TiTaS2 (Imm2)

The starting structure is that of TaS (P-6m2), with 1/2 of the Ta replaced by Ti in one ordered arrangement.

Method
VASP relaxed the cell in PBE, with PBE PAW potentials (S, Ti_sv, Ta_pv), a 450 eV cutoff, Gaussian smearing of 0.1 eV. A copy was also relaxed with the machine-learned potential PET-MAD-S 1.6.

Computing times, on virtual CPUs of a shared server
Method | k-points | One run
PBE (VASP) | 13×13×13 | 2.8 min on 1 CPU
PET-MAD-S 1.6 | n/a | under 1 s on 1 CPU
One run is the wall time to compute the 4-atom cell from scratch, at fixed geometry with those k-points, plus any analysis of its bands, orbitals and charges, which differs between methods.

The density of states is a broadened average over interpolated bands, and can be 20% or more from the value at the Fermi level itself. The formation energy's elemental references include the S8 molecule. The Fermi velocity is from interpolated bands, which at times puts it 10 to 20% too low.

Properties
Property | PBE | PET-MAD-S 1.6
Formation energy (eV/atom) | −1.115 | −1.258
Volume per atom (Å³) | 15.19 | 15.10
Bulk modulus (GPa) | n/a | 157
Density of states at E_F (states/eV per atom) | 0.57 | n/a
Mean Fermi velocity (10⁵ m/s) | 4.1 | n/a

It has no band gap in PBE, and the states at the Fermi level are mainly Ti d and Ta d.

Stability
At 0 K, PET-MAD-S 1.6 finds no imaginary vibration in a supercell of 32 atoms.

Structure
The crystal is orthorhombic (Imm2). Its primitive cell in extended XYZ format, in Å:
4
Lattice="-1.6371 3.2664 2.8408 1.6371 -3.2664 2.8408 1.6371 3.2664 -2.8408" pbc="T T T"
S 1.637 1.621 2.84
S 1.637 -1.621 2.84
Ti 0 0 3.798
Ta 1.637 0 0.938